Relaxed structures: Y2SbTe

Films of Y2SbTe with (11-20) faces were cut to different thicknesses. Each has the bulk's composition, and bare surfaces. Indices refer to the conventional cell of the ordered crystal (R-3m). On the cubic axes of the simpler crystal in which Sb and Te aren't told apart, (11-20) is of the type {110}. The in-plane lattice was held at the bulk's, and all atoms relaxed.

The (11-20) surface of Y2SbTe (R-3m), 4.3 Å film, relaxed in r2SCAN (VASP):
8
Lattice="7.5967 0.0088 0 -2.5302 7.1466 0 0 0 15.1601" pbc="T T F"
Sb -1.265 3.573 6.182
Te 3.798 0.004 6.251
Y 1.197 1.776 6.956
Y 3.869 5.379 6.956
Y 5.134 1.806 8.205
Y -0.068 5.349 8.205
Te 2.533 3.578 8.909
Sb 0 0 8.978

The (11-20) surface of Y2SbTe (R-3m), 4.3 Å film, relaxed in PBEsol (VASP):
8
Lattice="7.4753 0.0012 0 -2.4968 7.0523 0 0 0 15.1601" pbc="T T F"
Sb -1.248 3.526 6.18
Te 3.738 0.001 6.253
Y 1.184 1.743 6.95
Y 3.795 5.31 6.95
Y 5.043 1.784 8.21
Y -0.065 5.269 8.21
Te 2.489 3.527 8.907
Sb 0 0 8.98

The (11-20) surface of Y2SbTe (R-3m), 6.5 Å film, relaxed in r2SCAN (VASP):
12
Lattice="7.5967 0.0088 0 -2.5302 7.1466 0 0 0 17.3203" pbc="T T F"
Sb -1.265 3.573 6.291
Te 3.798 0.004 6.441
Y 1.206 1.823 6.686
Y 3.86 5.333 6.686
Sb 0 0 8.66
Y 5.147 1.858 8.66
Te 2.533 3.578 8.66
Y -0.081 5.297 8.66
Y 1.206 1.823 10.634
Y 3.86 5.333 10.634
Te 3.798 0.004 10.88
Sb -1.265 3.573 11.029

The (11-20) surface of Y2SbTe (R-3m), 6.5 Å film, relaxed in PBEsol (VASP):
12
Lattice="7.4753 0.0012 0 -2.4968 7.0523 0 0 0 17.3203" pbc="T T F"
Sb -1.248 3.526 6.301
Te 3.738 0.001 6.457
Y 1.197 1.789 6.695
Y 3.781 5.264 6.695
Sb 0 0 8.66
Y 5.055 1.831 8.66
Te 2.489 3.527 8.66
Y -0.076 5.222 8.66
Y 1.197 1.789 10.625
Y 3.781 5.264 10.625
Te 3.738 0.001 10.863
Sb -1.248 3.526 11.019

The (11-20) surface of Y2SbTe (R-3m), 8.6 Å film, relaxed in r2SCAN (VASP):
16
Lattice="7.5967 0.0088 0 -2.5302 7.1466 0 0 0 19.4804" pbc="T T F"
Sb -1.265 3.573 6.215
Te 3.798 0.004 6.327
Y 1.207 1.828 6.785
Y 3.859 5.327 6.785
Y 5.144 1.838 8.478
Y -0.078 5.318 8.478
Sb 0 0 8.743
Te 2.533 3.578 8.802
Te 3.798 0.004 10.678
Sb -1.265 3.573 10.738
Y 1.188 1.744 11.003
Y 3.879 5.411 11.003
Y 5.124 1.754 12.695
Y -0.058 5.401 12.695
Te 2.533 3.578 13.153
Sb 0 0 13.265

The (11-20) surface of Y2SbTe (R-3m), 8.6 Å film, relaxed in PBEsol (VASP):
16
Lattice="7.4753 0.0012 0 -2.4968 7.0523 0 0 0 19.4804" pbc="T T F"
Sb -1.248 3.526 6.245
Te 3.738 0.001 6.347
Y 1.207 1.806 6.819
Y 3.772 5.247 6.819
Y 5.046 1.807 8.493
Y -0.067 5.247 8.493
Sb 0 0 8.76
Te 2.489 3.527 8.84
Te 3.738 0.001 10.641
Sb -1.248 3.526 10.721
Y 1.181 1.721 10.987
Y 3.797 5.333 10.987
Y 5.02 1.721 12.661
Y -0.042 5.333 12.661
Te 2.489 3.527 13.134
Sb 0 0 13.235
